Computed properties of Ru3Ir5 (Amm2)

This crystal was built from Ru (P63/mmc) by replacing 62.5% of the Ru by Ir in an ordered pattern.

Method
VASP relaxed the cell in r2SCAN, with PBE PAW potentials (Ru_pv, Ir), a 500 eV cutoff, Gaussian smearing of 0.1 eV. A copy was also relaxed with the machine-learned potential SevenNet-0.

Computing times, on virtual CPUs of a shared Intel Xeon server
Method | k-points | One run
r2SCAN (VASP) | 8×7×7 | not given
r2SCAN (GPAW) | 8×7×7 | 3.1 min on 8 CPUs
SevenNet-0 | n/a | under 1 s on 1 CPU
One run is the wall time to compute the 8-atom cell from scratch, at fixed geometry with those k-points, plus any analysis of its bands, orbitals and charges, which differs between methods.

The density of states is a broadened average over interpolated bands, and can be 20% or more from the value at the Fermi level itself.

Structure
The crystal is orthorhombic (Amm2). Its primitive cell in fractional coordinates:
a, b, c = 4.348, 5.461, 5.461 Å; α, β, γ = 59.95°, 90°, 90°
Ru 0.75 0.1668 0.1668
Ru 0.75 0.6672 0.6672
Ru 0.25 0.8327 0.8327
Ir 0.75 0.1656 0.6675
Ir 0.75 0.6675 0.1656
Ir 0.25 0.8334 0.3341
Ir 0.25 0.3327 0.3327
Ir 0.25 0.3341 0.8334

Properties
Method | Formation energy (eV/atom) | Density of states within 0.4 eV of E_F (states/eV per atom)
r2SCAN | −0.020 | 1.00
SevenNet-0 | −0.043 | n/a

Stability
At 0 K, SevenNet-0 finds a vibration that is very soft or unstable.